Relaxed structures: ZrAgIn

In ZrAgIn, a fraction x of the Ag atoms was replaced by Zn. Every composition used one cell of 12 atoms with 4 of these sites, and the atoms and the lattice relaxed.

ZrAgIn (Cmcm), relaxed in r2SCAN (our DFT code):
{"group": "Cmcm", "cell": {"a": 4.759, "b": 8.246, "c": 6.248}, "sites": [["Ag", "4c", 0, 0.3334, 0.75], ["In", "4c", 0, 0.3333, 0.25], ["Zr", "4a", 0, 0, 0]]}

ZrAgIn (Cmcm), relaxed in PBEsol (our DFT code):
{"group": "Cmcm", "cell": {"a": 4.723, "b": 8.183, "c": 6.147}, "sites": [["Ag", "4c", 0, 0.3334, 0.75], ["In", "4c", 0, 0.3333, 0.25], ["Zr", "4a", 0, 0, 0]]}

ZrAgIn (Cmcm), relaxed in SG4 (VASP):
{"group": "Cmcm", "cell": {"a": 4.727, "b": 8.19, "c": 6.155}, "sites": [["Ag", "4c", 0, 0.3334, 0.75], ["In", "4c", 0, 0.3333, 0.25], ["Zr", "4a", 0, 0, 0]]}

ZrAgIn (Cmcm), relaxed in r2SCAN+SOC (our DFT code):
{"group": "Cmcm", "cell": {"a": 4.758, "b": 8.243, "c": 6.245}, "sites": [["Ag", "4c", 0, 0.3334, 0.75], ["In", "4c", 0, 0.3333, 0.25], ["Zr", "4a", 0, 0, 0]]}

ZrAgIn (Cmcm), relaxed in HISS (our DFT code):
{"group": "Cmcm", "cell": {"a": 4.748, "b": 8.226, "c": 6.289}, "sites": [["Ag", "4c", 0, 0.3334, 0.75], ["In", "4c", 0, 0.3333, 0.25], ["Zr", "4a", 0, 0, 0]]}

ZrAgIn (Cmcm), relaxed in HSE06 (our DFT code):
{"group": "Cmcm", "cell": {"a": 4.763, "b": 8.255, "c": 6.262}, "sites": [["Ag", "4c", 0, 0.3334, 0.75], ["In", "4c", 0, 0.3333, 0.25], ["Zr", "4a", 0, 0, 0]]}

Zr4ZnAg3In4 (Imm2), relaxed in PBEsol (our DFT code):
{"group": "Imm2", "cell": {"a": 4.67, "b": 12.504, "c": 8.085}, "sites": [["Ag", "2a", 0, 0, 0.6671], ["Ag", "4d", 0, 0.2516, 0.3331], ["In", "2a", 0, 0, 0.3308], ["In", "2b", 0, 0.5, 0.3372], ["In", "4d", 0, 0.2476, 0.6664], ["Zn", "2b", 0, 0.5, 0.667], ["Zr", "4d", 0, 0.1252, 0.0055], ["Zr", "4d", 0, 0.3757, 0.994]]}

Zr4ZnAg3In4 (Imm2), relaxed in HSE06 (our DFT code):
{"group": "Imm2", "cell": {"a": 4.71, "b": 12.726, "c": 8.153}, "sites": [["Ag", "2a", 0, 0, 0.6675], ["Ag", "4d", 0, 0.252, 0.333], ["In", "2a", 0, 0, 0.3317], ["In", "2b", 0, 0.5, 0.3366], ["In", "4d", 0, 0.2481, 0.6663], ["Zn", "2b", 0, 0.5, 0.6668], ["Zr", "4d", 0, 0.1249, 0.006], ["Zr", "4d", 0, 0.3756, 0.9934]]}

Zr2ZnAgIn2 (P-6m2), relaxed in r2SCAN (our DFT code):
{"group": "P-6m2", "cell": {"a": 4.653, "c": 6.411}, "sites": [["Ag", "1f", "2/3", "1/3", 0.5], ["In", "1d", "1/3", "2/3", 0.5], ["In", "1e", "2/3", "1/3", 0], ["Zn", "1c", "1/3", "2/3", 0], ["Zr", "2g", 0, 0, 0.2494]]}

Zr2ZnAgIn2 (P-6m2), relaxed in PBEsol (our DFT code):
{"group": "P-6m2", "cell": {"a": 4.621, "c": 6.319}, "sites": [["Ag", "1f", "2/3", "1/3", 0.5], ["In", "1d", "1/3", "2/3", 0.5], ["In", "1e", "2/3", "1/3", 0], ["Zn", "1c", "1/3", "2/3", 0], ["Zr", "2g", 0, 0, 0.2491]]}

Zr2ZnAgIn2 (P-6m2), relaxed in SG4 (VASP):
{"group": "P-6m2", "cell": {"a": 4.627, "c": 6.322}, "sites": [["Ag", "1d", "1/3", "2/3", 0.5], ["In", "1b", 0, 0, 0.5], ["In", "1c", "1/3", "2/3", 0], ["Zn", "1a", 0, 0, 0], ["Zr", "2i", "2/3", "1/3", 0.2491]]}

Zr2ZnAgIn2 (started in P-6m2), relaxed in r2SCAN+SOC (our DFT code):
{"group": "Amm2", "cell": {"a": 6.409, "b": 4.652, "c": 8.056}, "sites": [["Ag", "2b", 0.5, 0, 0.3333], ["In", "2a", 0, 0, 0.3334], ["In", "2b", 0.5, 0, 0.6667], ["Zn", "2a", 0, 0, 0.6667], ["Zr", "4c", 0.2494, 0, 0]]}

Zr2ZnAgIn2 (P-6m2), relaxed in HISS (our DFT code):
{"group": "P-6m2", "cell": {"a": 4.65, "c": 6.409}, "sites": [["Ag", "1f", "2/3", "1/3", 0.5], ["In", "1d", "1/3", "2/3", 0.5], ["In", "1e", "2/3", "1/3", 0], ["Zn", "1c", "1/3", "2/3", 0], ["Zr", "2g", 0, 0, 0.2502]]}

Zr2ZnAgIn2 (P-6m2), relaxed in HSE06 (our DFT code):
{"group": "P-6m2", "cell": {"a": 4.664, "c": 6.411}, "sites": [["Ag", "1a", 0, 0, 0], ["In", "1b", 0, 0, 0.5], ["In", "1c", "1/3", "2/3", 0], ["Zn", "1d", "1/3", "2/3", 0.5], ["Zr", "2i", "2/3", "1/3", 0.25]]}

Zr4Zn3AgIn4 (Imm2), relaxed in PBEsol (our DFT code):
{"group": "Imm2", "cell": {"a": 4.557, "b": 12.803, "c": 7.914}, "sites": [["Ag", "2a", 0, 0, 0.3334], ["In", "2a", 0, 0, 0.6695], ["In", "2b", 0, 0.5, 0.6625], ["In", "4d", 0, 0.2444, 0.3334], ["Zn", "2b", 0, 0.5, 0.3333], ["Zn", "4d", 0, 0.2534, 0.6664], ["Zr", "4d", 0, 0.1262, 0.9918], ["Zr", "4d", 0, 0.3747, 0.0092]]}

Zr4Zn3AgIn4 (Imm2), relaxed in HSE06 (our DFT code):
{"group": "Imm2", "cell": {"a": 4.609, "b": 12.916, "c": 8.004}, "sites": [["Ag", "2b", 0, 0.5, 0.3332], ["In", "2a", 0, 0, 0.6632], ["In", "2b", 0, 0.5, 0.6687], ["In", "4d", 0, 0.2549, 0.3334], ["Zn", "2a", 0, 0, 0.3335], ["Zn", "4d", 0, 0.2463, 0.6665], ["Zr", "4d", 0, 0.1253, 0.0089], ["Zr", "4d", 0, 0.3742, 0.9919]]}

ZrZnIn (P63/mmc), relaxed in r2SCAN (our DFT code):
{"group": "P6_3/mmc", "cell": {"a": 4.548, "c": 6.51}, "sites": [["In", "2c", "1/3", "2/3", 0.25], ["Zn", "2d", "1/3", "2/3", 0.75], ["Zr", "2a", 0, 0, 0]]}

ZrZnIn (P63/mmc), relaxed in PBEsol (our DFT code):
{"group": "P6_3/mmc", "cell": {"a": 4.515, "c": 6.44}, "sites": [["In", "2c", "1/3", "2/3", 0.25], ["Zn", "2d", "1/3", "2/3", 0.75], ["Zr", "2a", 0, 0, 0]]}

ZrZnIn (P63/mmc), relaxed in HISS (our DFT code):
{"group": "P6_3/mmc", "cell": {"a": 4.55, "c": 6.482}, "sites": [["In", "2d", "1/3", "2/3", 0.75], ["Zn", "2c", "1/3", "2/3", 0.25], ["Zr", "2a", 0, 0, 0]]}

ZrZnIn (P63/mmc), relaxed in HSE06 (our DFT code):
{"group": "P6_3/mmc", "cell": {"a": 4.569, "c": 6.488}, "sites": [["In", "2c", "1/3", "2/3", 0.25], ["Zn", "2d", "1/3", "2/3", 0.75], ["Zr", "2a", 0, 0, 0]]}
